Relaxed structures: PdSeS

In PdSeS, a fraction x of the S atoms was replaced by Te. Every composition used one cell of 12 atoms with 4 of these sites, and the atoms and the lattice relaxed.

PdSeS (Pca21), relaxed in revTPSS (VASP):
{"group": "Pca2_1", "cell": {"a": 5.722, "b": 5.603, "c": 7.796}, "sites": [["Pd", "4a", 0.0073, 0.2565, 0.4958], ["S", "4a", 0.1133, 0.3606, 0.9131], ["Se", "4a", 0.1168, 0.8552, 0.5911]]}

PdSeS (Pca21), relaxed in PBE (CP2K) (doubtful: it relaxed to a cell whose proportions differ from the given one's by over 8%):
{"group": "Pca2_1", "cell": {"a": 5.789, "b": 5.66, "c": 8.572}, "sites": [["Pd", "4a", 0.0004, 0.7422, 0.996], ["S", "4a", 0.122, 0.3611, 0.9204], ["Se", "4a", 0.1088, 0.8547, 0.5836]]}

Pd2Se2TeS (P21), relaxed in revTPSS (VASP):
{"group": "P2_1", "cell": {"a": 5.67, "b": 8.512, "c": 5.887, "beta": 90.01}, "sites": [["Pd", "2a", 0.147, 0.4989, 0.8803], ["Pd", "2a", 0.3575, 0.9991, 0.6086], ["S", "2a", 0.2605, 0.5652, 0.511], ["Se", "2a", 0.037, 0.419, 0.2661], ["Se", "2a", 0.2433, 0.8989, 0.2327], ["Te", "2a", 0.453, 0.1189, 0.9986]]}

Pd2Se2TeS (P21), relaxed in PBE (CP2K) (doubtful: it relaxed to a cell whose proportions differ from the given one's by over 8%):
{"group": "P2_1", "cell": {"a": 5.763, "b": 9.174, "c": 5.968, "beta": 90.66}, "sites": [["Pd", "2a", 0.1289, 0.9997, 0.1318], ["Pd", "2a", 0.3736, 0.5017, 0.3837], ["S", "2a", 0.2444, 0.9382, 0.5006], ["Se", "2a", 0.0222, 0.0751, 0.7439], ["Se", "2a", 0.2586, 0.5959, 0.7578], ["Te", "2a", 0.469, 0.3894, 0.9912]]}

Pd4Se4Te3S (P1), relaxed in PBE (CP2K):
12
Lattice="6.4194 0.0023 -0.0101 0.0028 6.4144 0.008 -0.0162 -0.007 6.5488" pbc="T T T"
Pd 3.216 1.575 0.141
Se 5.655 0.855 0.765
Se 2.44 5.582 0.795
Te 5.641 4.038 2.481
S 2.532 2.246 2.6
Pd 0.034 1.547 3.242
Pd 3.129 4.837 3.249
Se 3.89 0.919 3.904
Se 0.748 5.572 4.037
Te 0.779 2.351 5.765
Te 3.935 4.045 5.76
Pd 0.017 4.889 6.552

PdSeTe (Pca21), relaxed in PBEsol (VASP):
{"group": "Pca2_1", "cell": {"a": 6.365, "b": 6.331, "c": 6.368}, "sites": [["Pd", "4a", 0.0095, 0.7637, 0.9998], ["Se", "4a", 0.1226, 0.8754, 0.6252], ["Te", "4a", 0.1277, 0.374, 0.875]]}

PdSeTe (Pca21), relaxed in revTPSS (VASP):
{"group": "Pca2_1", "cell": {"a": 6.391, "b": 6.348, "c": 6.398}, "sites": [["Pd", "4a", 0.0084, 0.7622, 0.0002], ["Se", "4a", 0.1228, 0.875, 0.6251], ["Te", "4a", 0.1278, 0.3745, 0.8747]]}

PdSeTe (Pca21), relaxed in PBE (CP2K):
{"group": "Pca2_1", "cell": {"a": 6.53, "b": 6.473, "c": 6.586}, "sites": [["Pd", "4a", 0.008, 0.7622, 0.0003], ["Se", "4a", 0.1202, 0.8719, 0.6204], ["Te", "4a", 0.1222, 0.3686, 0.8793]]}
